Computed properties of CoPTe (Pbca)

CoPTe was derived from CoPSe (Pbca) by replacing Se by Te.

The geometry is from HSE06 (our DFT code, 420 eV cutoff) under symmetry constraints. Single-point runs followed with G0W0@PBEsol (VASP). Values from r2SCAN (our DFT code) follow a separate relaxation.

Computing times, on virtual CPUs of a shared AMD EPYC server
Method | k-points | One run
HSE06 (our DFT code) | 3×3×2 | 61 s on 4 CPUs
r2SCAN (our DFT code) | 4×4×2 | 56 s on 2 CPUs
r2SCAN+rVV10 (our DFT code) | 4×4×2 | 48 s on 2 CPUs
HSEsol (our DFT code) | 3×3×2 | 62 s on 4 CPUs
G0W0@PBEsol (VASP) | 3×3×1 | not given
evGW@r2SCAN (VASP) | 2×2×1 | not given
One run is the wall time to compute the 24-atom cell from scratch, at fixed geometry with those k-points, plus any analysis of its bands, orbitals and charges, which differs between methods. Semilocal runs correct the energies, forces and stresses of HSE06 (our DFT code) and HSEsol (our DFT code) for a coarse k-mesh, and a single run's time leaves them out.

The G0W0@PBEsol k-mesh misses a band edge, which was reached by a step of 0.27 eV along the r2SCAN bands. The properties listed below are for a state with no moment on Co. Spin-orbit coupling is left out of the properties listed below, though the crystal holds Te. The formation energy's elemental references include orthorhombic P. The HSE06 k-mesh is coarse, which can put its gap about 0.05 eV off.

Property | Method and value
Band gap (eV) | HSE06 gives 0.94, G0W0@PBEsol gives 0.63, r2SCAN gives 0.43
Formation energy (eV/atom) | HSE06 gives −0.324, r2SCAN gives −0.299
Volume per atom (Å³) | HSE06 gives 16.66, r2SCAN gives 16.88
Bulk modulus (GPa) | HSE06 gives 121, r2SCAN gives 120
Harmonic-mean electron mass (m_e) | r2SCAN gives 1.222
Harmonic-mean hole mass (m_e) | r2SCAN gives 0.52

In HSE06 the gap is indirect. evGW@r2SCAN tends to overestimate gaps. The self-consistent evGW@r2SCAN in the program VASP gives a band gap of 1.00 eV. SOGGA typically makes a semiconductor's gap 1.2 eV too narrow. SOGGA in the program VASP disagrees on the band gap, giving 0.15 eV.

At 0 K, PBEsol in our DFT code finds no imaginary vibration at the zone centre.

{"space_group": "Pbca (No. 61)", "abc_angstrom": [5.806, 5.922, 11.629], "angles": [90, 90, 90], "sites": [["P", "8c", 0.3675, 0.3252, 0.0615], ["Co", "8c", 0.0193, 0.173, 0.1151], ["Te", "8c", 0.118, 0.0635, 0.3249]]}